Magnetic moments of LaCo2Ga (Pnma)

The starting structure is that of LaPd2Ga (Pnma), with Pd replaced by Co.

Method
VASP relaxed the atoms and the lattice in PBE, with PBE PAW potentials (Co, Ga_d, La), a 520 eV cutoff, Gaussian smearing of 0.1 eV and 4×4×4 k-points along the computed cell's own vectors. The spins are collinear and spin–orbit coupling is left out, so no moment has an orbital part. An atom's moment is the part within a sphere round it, so the atoms' moments needn't add up to the cell's.

Computing times, on virtual CPUs of a shared server
Method | k-points | Work | Runs | Total CPU time
PBE (VASP) | 4×4×4 | 1 cell of 16 atoms, relaxed | 16 | 26 h
A total includes any relaxation, mostly from another method's geometry, and further runs for band edges, spin states, other properties or references, whose cells and meshes can differ.

The atoms moved far, or the cell changed much in shape, as it relaxed. So its bonds may not be those of the starting structure. The PBE formation energy is against the pure elements, each relaxed by the same method, and has no fitted corrections. In a test on known compounds, such values lay typically 0.05 eV per atom from measured enthalpies, and over 0.18 in one case of ten. It doesn't show whether the crystal is stable against other compounds.

Structure
The crystal is orthorhombic, Pnma (No. 62), with a = 6.957 Å, b = 5.550 Å, c = 7.384 Å. These and the sites are of the conventional cell, and the computed one has 16 atoms.

Element | Site | Position | Spin moment in PBE (μB)
Co | 8d | 0.1464, 0.0523, 0.0705 | 0.00
Ga | 4c | 0.3262, 1/4, 0.3255 | 0.00
La | 4c | 0.0256, 3/4, 0.3355 | 0.00

Results
Net spin moment of the 16-atom cell: PBE gives 0.00 μB
Formation energy: PBE gives −0.214 eV/atom
Volume: PBE gives 17.82 Å³ per atom

In PBE the state given has no atom with a moment of 0.1 μB or more, and no gap or one of under 0.1 eV. Its spins started with sizes of 2.5 μB on Co. The crystal was first relaxed from a start with parallel spins, and two other patterns of signs were then tried at that geometry. Both ended with much the same moments as the first. An order that wasn't tried may lie lower. The relaxation kept the symmetry of the atoms and their starting spins. Any distortions of under 0.02 Å were then averaged out.